Crystal record: Mg4Pb4Te3SSe4 (P1)

Mg4Pb4Te3SSe4 was derived from MgPbSSe (C2/m; itself made from PbSe by substitution) by replacing 75% of the S by Te in an ordered pattern.

We optimised the atoms and lattice with plane-wave HSE06 in VASP. For comparison we relaxed it with r2SCAN (VASP).

Computing times, on virtual CPUs of a shared Intel Xeon server
Method | k-points | One run
HSE06 (VASP) | 2×2×2 | 6.1 min on 12 CPUs
r2SCAN (VASP) | 4×4×4 | 4.8 min on 12 CPUs
LAK (VASP) | 4×4×4 | 11 min on 4 CPUs
r2SCANh (VASP) | 2×2×2 | 5.2 min on 8 CPUs
One run is the wall time to compute the 16-atom cell from scratch, at fixed geometry with those k-points, plus any analysis of its bands, orbitals and charges, which differs between methods. Semilocal runs correct the energies, forces and stresses of HSE06 (VASP) for a coarse k-mesh, and a single run's time leaves them out.

Spin-orbit coupling is left out of the properties listed below, though the crystal holds Pb and Te. The formation energy's elemental references include the S8 molecule. The HSE06 k-mesh is coarse, which can put its gap about 0.05 eV off.

Triclinic, P1 (No. 1), with a = 7.409 Å, b = 8.359 Å, c = 8.372 Å, α = 119.9°, β = 106.4°, γ = 90.1°
Mg (0.018, 0.029, 0.025), (0.006, 0.995, 0.490), (0.015, 0.486, 0.473), (0.016, 0.493, 0.022)
Te (0.781, 0.633, 0.762), (0.764, 0.631, 0.257), (0.225, 0.372, 0.743)
S (0.207, 0.370, 0.234)
Se (0.796, 0.134, 0.266), (0.769, 0.129, 0.760), (0.200, 0.871, 0.734), (0.210, 0.867, 0.237)
Pb (0.519, 0.242, 0.502), (0.503, 0.232, 0.994), (0.478, 0.751, 0.501), (0.494, 0.765, 0.999)

At 0 K, the machine-learned potential SevenNet-l3i5 finds no imaginary vibration at the zone centre. Its HSE06 energy of mixing from MgPbSSe and MgPbTeSe in the C2/m structure is +6 meV/atom.

Property | HSE06 | r2SCAN
Band gap (eV) | 1.12 | 0.98
Formation energy (eV/atom) | −0.841 | −0.898
Volume per atom (Å³) | 26.54 | 26.70

In HSE06 the gap is direct in this ordered cell; the valence edge is mainly Se p and Te p. PBEsol in the program VASP disagrees on the band gap, giving 0.54 eV. Local-orbital LDA in the program SIESTA disagrees on the band gap, giving 0.62 eV.